Relaxed structures: Ba2CoPtO6

In Ba2CoPtO6, one Co atom in 4 was replaced by Fe, Zn or Cd. All runs used one cell of 40 atoms, in which the atoms and the lattice relaxed.

Ba2CoPtO6 (Fm-3m), spin-polarized, not the ground state, relaxed in r2SCAN:
{"group": "Fm-3m", "cell": {"a": 8.009}, "sites": [["Ba", "8c", 0.25, 0.25, 0.25], ["Co", "4a", 0, 0, 0], ["O", "24e", 0, 0, 0.2501], ["Pt", "4b", 0, 0, 0.5]]}

Ba2CoPtO6 (Fm-3m), spin-polarized, not the ground state, relaxed in PBEsol:
{"group": "Fm-3m", "cell": {"a": 7.958}, "sites": [["Ba", "8c", 0.25, 0.25, 0.25], ["Co", "4a", 0, 0, 0], ["O", "24e", 0, 0, 0.2491], ["Pt", "4b", 0, 0, 0.5]]}

Ba2CoPtO6 (Fm-3m), spin-polarized, not the ground state, relaxed in r2SCAN+rVV10:
{"group": "Fm-3m", "cell": {"a": 7.979}, "sites": [["Ba", "8c", 0.25, 0.25, 0.25], ["Co", "4a", 0, 0, 0], ["O", "24e", 0, 0, 0.2497], ["Pt", "4b", 0, 0, 0.5]]}

Fe substituting for Co in Ba2CoPtO6 (Fm-3m), 1 in 4, spin-polarized, not the ground state, relaxed in r2SCAN:
{"group": "Pm-3m", "cell": {"a": 8.02}, "sites": [["Ba", "8g", 0.2497, 0.2497, 0.2497], ["Co", "3c", 0, 0.5, 0.5], ["Fe", "1a", 0, 0, 0], ["O", "6e", 0, 0, 0.2505], ["O", "6f", 0.2483, 0.5, 0.5], ["O", "12h", 0, 0.2487, 0.5], ["Pt", "1b", 0.5, 0.5, 0.5], ["Pt", "3d", 0, 0, 0.5]]}

Fe substituting for Co in Ba2CoPtO6 (Fm-3m), 1 in 4, spin-polarized, not the ground state, relaxed in PBEsol:
{"group": "Pm-3m", "cell": {"a": 7.959}, "sites": [["Ba", "8g", 0.2499, 0.2499, 0.2499], ["Co", "3c", 0, 0.5, 0.5], ["Fe", "1a", 0, 0, 0], ["O", "6e", 0, 0, 0.2473], ["O", "6f", 0.2491, 0.5, 0.5], ["O", "12h", 0, 0.2507, 0.5], ["Pt", "1b", 0.5, 0.5, 0.5], ["Pt", "3d", 0, 0, 0.5]]}

Fe substituting for Co in Ba2CoPtO6 (Fm-3m), 1 in 4, spin-polarized, not the ground state, relaxed in r2SCAN+rVV10:
{"group": "Pm-3m", "cell": {"a": 7.989}, "sites": [["Ba", "8g", 0.2498, 0.2498, 0.2498], ["Co", "3c", 0, 0.5, 0.5], ["Fe", "1a", 0, 0, 0], ["O", "6e", 0, 0, 0.2502], ["O", "6f", 0.2482, 0.5, 0.5], ["O", "12h", 0, 0.2492, 0.5], ["Pt", "1b", 0.5, 0.5, 0.5], ["Pt", "3d", 0, 0, 0.5]]}

Fe substituting for Co in Ba2CoPtO6 (Fm-3m), 1 in 4, spin-polarized, not the ground state, relaxed in HSE06:
{"group": "Pm-3m", "cell": {"a": 8.005}, "sites": [["Ba", "8g", 0.2485, 0.2485, 0.2485], ["Co", "3c", 0, 0.5, 0.5], ["Fe", "1a", 0, 0, 0], ["O", "6e", 0, 0, 0.2511], ["O", "6f", 0.2447, 0.5, 0.5], ["O", "12h", 0, 0.2439, 0.5], ["Pt", "1b", 0.5, 0.5, 0.5], ["Pt", "3d", 0, 0, 0.5]]}

Zn substituting for Co in Ba2CoPtO6 (Fm-3m), 1 in 4, spin-polarized, not the ground state, relaxed in r2SCAN:
{"group": "Pm-3m", "cell": {"a": 8.033}, "sites": [["Ba", "8g", 0.2488, 0.2488, 0.2488], ["Co", "3c", 0, 0.5, 0.5], ["O", "6e", 0, 0, 0.2559], ["O", "6f", 0.2479, 0.5, 0.5], ["O", "12h", 0, 0.2481, 0.5], ["Pt", "1b", 0.5, 0.5, 0.5], ["Pt", "3d", 0, 0, 0.5], ["Zn", "1a", 0, 0, 0]]}

Zn substituting for Co in Ba2CoPtO6 (Fm-3m), 1 in 4, spin-polarized, not the ground state, relaxed in PBEsol:
{"group": "Pm-3m", "cell": {"a": 7.979}, "sites": [["Ba", "8g", 0.2486, 0.2486, 0.2486], ["Co", "3c", 0, 0.5, 0.5], ["O", "6e", 0, 0, 0.2548], ["O", "6f", 0.2491, 0.5, 0.5], ["O", "12h", 0, 0.25, 0.5], ["Pt", "1b", 0.5, 0.5, 0.5], ["Pt", "3d", 0, 0, 0.5], ["Zn", "1a", 0, 0, 0]]}

Zn substituting for Co in Ba2CoPtO6 (Fm-3m), 1 in 4, spin-polarized, not the ground state, relaxed in r2SCAN+rVV10:
{"group": "Pm-3m", "cell": {"a": 8.002}, "sites": [["Ba", "8g", 0.2488, 0.2488, 0.2488], ["Co", "3c", 0, 0.5, 0.5], ["O", "6e", 0, 0, 0.2555], ["O", "6f", 0.2479, 0.5, 0.5], ["O", "12h", 0, 0.2486, 0.5], ["Pt", "1b", 0.5, 0.5, 0.5], ["Pt", "3d", 0, 0, 0.5], ["Zn", "1a", 0, 0, 0]]}

Zn substituting for Co in Ba2CoPtO6 (Fm-3m), 1 in 4, spin-polarized, not the ground state, relaxed in HSE06:
{"group": "Pm-3m", "cell": {"a": 8.019}, "sites": [["Ba", "8g", 0.2516, 0.2516, 0.2516], ["Co", "3c", 0, 0.5, 0.5], ["O", "6e", 0, 0, 0.2605], ["O", "6f", 0.2451, 0.5, 0.5], ["O", "12h", 0, 0.2453, 0.5], ["Pt", "1b", 0.5, 0.5, 0.5], ["Pt", "3d", 0, 0, 0.5], ["Zn", "1a", 0, 0, 0]]}

Cd substituting for Co in Ba2CoPtO6 (Fm-3m), 1 in 4, spin-polarized, not the ground state, relaxed in r2SCAN:
{"group": "Pm-3m", "cell": {"a": 8.101}, "sites": [["Ba", "8g", 0.2514, 0.2514, 0.2514], ["Cd", "1a", 0, 0, 0], ["Co", "3c", 0, 0.5, 0.5], ["O", "6e", 0, 0, 0.2646], ["O", "6f", 0.2476, 0.5, 0.5], ["O", "12h", 0, 0.2475, 0.5], ["Pt", "1b", 0.5, 0.5, 0.5], ["Pt", "3d", 0, 0, 0.5]]}

Cd substituting for Co in Ba2CoPtO6 (Fm-3m), 1 in 4, spin-polarized, not the ground state, relaxed in PBEsol:
{"group": "Pm-3m", "cell": {"a": 8.045}, "sites": [["Ba", "8g", 0.251, 0.251, 0.251], ["Cd", "1a", 0, 0, 0], ["Co", "3c", 0, 0.5, 0.5], ["O", "6e", 0, 0, 0.2629], ["O", "6f", 0.2495, 0.5, 0.5], ["O", "12h", 0, 0.2496, 0.5], ["Pt", "1b", 0.5, 0.5, 0.5], ["Pt", "3d", 0, 0, 0.5]]}

Cd substituting for Co in Ba2CoPtO6 (Fm-3m), 1 in 4, spin-polarized, not the ground state, relaxed in r2SCAN+rVV10:
{"group": "Pm-3m", "cell": {"a": 8.069}, "sites": [["Ba", "8g", 0.2513, 0.2513, 0.2513], ["Cd", "1a", 0, 0, 0], ["Co", "3c", 0, 0.5, 0.5], ["O", "6e", 0, 0, 0.2641], ["O", "6f", 0.2476, 0.5, 0.5], ["O", "12h", 0, 0.2479, 0.5], ["Pt", "1b", 0.5, 0.5, 0.5], ["Pt", "3d", 0, 0, 0.5]]}

Cd substituting for Co in Ba2CoPtO6 (Fm-3m), 1 in 4, spin-polarized, not the ground state, relaxed in HSE06:
{"group": "Pm-3m", "cell": {"a": 8.081}, "sites": [["Ba", "8g", 0.2538, 0.2538, 0.2538], ["Cd", "1a", 0, 0, 0], ["Co", "3c", 0, 0.5, 0.5], ["O", "6e", 0, 0, 0.2678], ["O", "6f", 0.246, 0.5, 0.5], ["O", "12h", 0, 0.2455, 0.5], ["Pt", "1b", 0.5, 0.5, 0.5], ["Pt", "3d", 0, 0, 0.5]]}
